Relaxed structures: In2AlN2P

In In2AlN2P, a fraction x of the P atoms was replaced by As. Every composition used one cell of 12 atoms with 2 of these sites, and the atoms and the lattice relaxed.

In2AlN2P (Cm), relaxed in PBEsol (VASP):
{"group": "Cm", "cell": {"a": 13.137, "b": 3.658, "c": 8.688, "beta": 105.6}, "sites": [["Al", "2a", 0.0973, 0.5, 0.748], ["Al", "2a", 0.2767, 0, 0.0892], ["In", "2a", 0.0548, 0.5, 0.1068], ["In", "2a", 0.2327, 0, 0.4372], ["In", "2a", 0.3959, 0.5, 0.7614], ["In", "2a", 0.4361, 0.5, 0.362], ["N", "2a", 0.1565, 0, 0.1781], ["N", "2a", 0.3229, 0.5, 0.503], ["N", "2a", 0.4186, 0, 0.2195], ["N", "2a", 0.4882, 0, 0.8461], ["P", "2a", 0.0966, 0, 0.5858], ["P", "2a", 0.2636, 0.5, 0.9229]]}

In2AlN2P (Cm), relaxed in LDA (CP2K):
{"group": "Cm", "cell": {"a": 13.067, "b": 3.632, "c": 8.628, "beta": 105.64}, "sites": [["Al", "2a", 0.0969, 0.5, 0.7476], ["Al", "2a", 0.277, 0, 0.0887], ["In", "2a", 0.0551, 0.5, 0.1072], ["In", "2a", 0.2325, 0, 0.4376], ["In", "2a", 0.3955, 0.5, 0.7624], ["In", "2a", 0.4362, 0.5, 0.362], ["N", "2a", 0.1572, 0, 0.1778], ["N", "2a", 0.3231, 0.5, 0.5033], ["N", "2a", 0.4186, 0, 0.2185], ["N", "2a", 0.4886, 0, 0.8459], ["P", "2a", 0.0965, 0, 0.5863], ["P", "2a", 0.2627, 0.5, 0.9227]]}

In4Al2N4AsP (Cm), relaxed in PBEsol (VASP):
{"group": "Cm", "cell": {"a": 13.232, "b": 3.678, "c": 8.752, "beta": 105.59}, "sites": [["Al", "2a", 0.0951, 0.5, 0.744], ["Al", "2a", 0.2768, 0, 0.0971], ["As", "2a", 0.2649, 0.5, 0.9219], ["In", "2a", 0.0542, 0.5, 0.1063], ["In", "2a", 0.2324, 0, 0.4386], ["In", "2a", 0.399, 0.5, 0.7575], ["In", "2a", 0.4359, 0.5, 0.3617], ["N", "2a", 0.1556, 0, 0.1806], ["N", "2a", 0.3225, 0.5, 0.5014], ["N", "2a", 0.419, 0, 0.2215], ["N", "2a", 0.489, 0, 0.8455], ["P", "2a", 0.0954, 0, 0.584]]}

In4Al2N4AsP (Cm), relaxed in LDA (CP2K):
{"group": "Cm", "cell": {"a": 13.153, "b": 3.652, "c": 8.688, "beta": 105.6}, "sites": [["Al", "2a", 0.0947, 0.5, 0.7436], ["Al", "2a", 0.2773, 0, 0.0964], ["As", "2a", 0.2637, 0.5, 0.922], ["In", "2a", 0.0548, 0.5, 0.1065], ["In", "2a", 0.2322, 0, 0.4389], ["In", "2a", 0.3984, 0.5, 0.7588], ["In", "2a", 0.436, 0.5, 0.3616], ["N", "2a", 0.1564, 0, 0.1803], ["N", "2a", 0.3228, 0.5, 0.5018], ["N", "2a", 0.4191, 0, 0.2205], ["N", "2a", 0.4893, 0, 0.8452], ["P", "2a", 0.0953, 0, 0.5845]]}

In2AlN2As (Cm), relaxed in r2SCAN (VASP):
{"group": "Cm", "cell": {"a": 13.291, "b": 3.724, "c": 8.83, "beta": 105.67}, "sites": [["Al", "2a", 0.0949, 0.5, 0.7512], ["Al", "2a", 0.2765, 0, 0.0942], ["As", "2a", 0.097, 0, 0.5855], ["As", "2a", 0.2649, 0.5, 0.9246], ["In", "2a", 0.054, 0.5, 0.1071], ["In", "2a", 0.2357, 0, 0.4353], ["In", "2a", 0.3976, 0.5, 0.7577], ["In", "2a", 0.4344, 0.5, 0.3578], ["N", "2a", 0.1565, 0, 0.1788], ["N", "2a", 0.3235, 0.5, 0.5006], ["N", "2a", 0.4172, 0, 0.2201], ["N", "2a", 0.4878, 0, 0.8471]]}

In2AlN2As (Cm), relaxed in PBEsol (VASP):
{"group": "Cm", "cell": {"a": 13.28, "b": 3.709, "c": 8.828, "beta": 105.87}, "sites": [["Al", "2a", 0.0943, 0.5, 0.7525], ["Al", "2a", 0.2763, 0, 0.0956], ["As", "2a", 0.0981, 0, 0.5858], ["As", "2a", 0.2657, 0.5, 0.924], ["In", "2a", 0.0533, 0.5, 0.1073], ["In", "2a", 0.2359, 0, 0.4343], ["In", "2a", 0.3974, 0.5, 0.7562], ["In", "2a", 0.4351, 0.5, 0.358], ["N", "2a", 0.1554, 0, 0.1785], ["N", "2a", 0.3239, 0.5, 0.4997], ["N", "2a", 0.4181, 0, 0.2204], ["N", "2a", 0.4865, 0, 0.8478]]}

In2AlN2As (Cm), relaxed in LDA (CP2K):
{"group": "Cm", "cell": {"a": 13.199, "b": 3.681, "c": 8.757, "beta": 105.82}, "sites": [["Al", "2a", 0.094, 0.5, 0.7519], ["Al", "2a", 0.2768, 0, 0.0948], ["As", "2a", 0.0976, 0, 0.5864], ["As", "2a", 0.2646, 0.5, 0.9238], ["In", "2a", 0.054, 0.5, 0.1076], ["In", "2a", 0.2354, 0, 0.4349], ["In", "2a", 0.3972, 0.5, 0.7573], ["In", "2a", 0.4351, 0.5, 0.3579], ["N", "2a", 0.1562, 0, 0.1783], ["N", "2a", 0.3239, 0.5, 0.5001], ["N", "2a", 0.4181, 0, 0.2194], ["N", "2a", 0.487, 0, 0.8477]]}
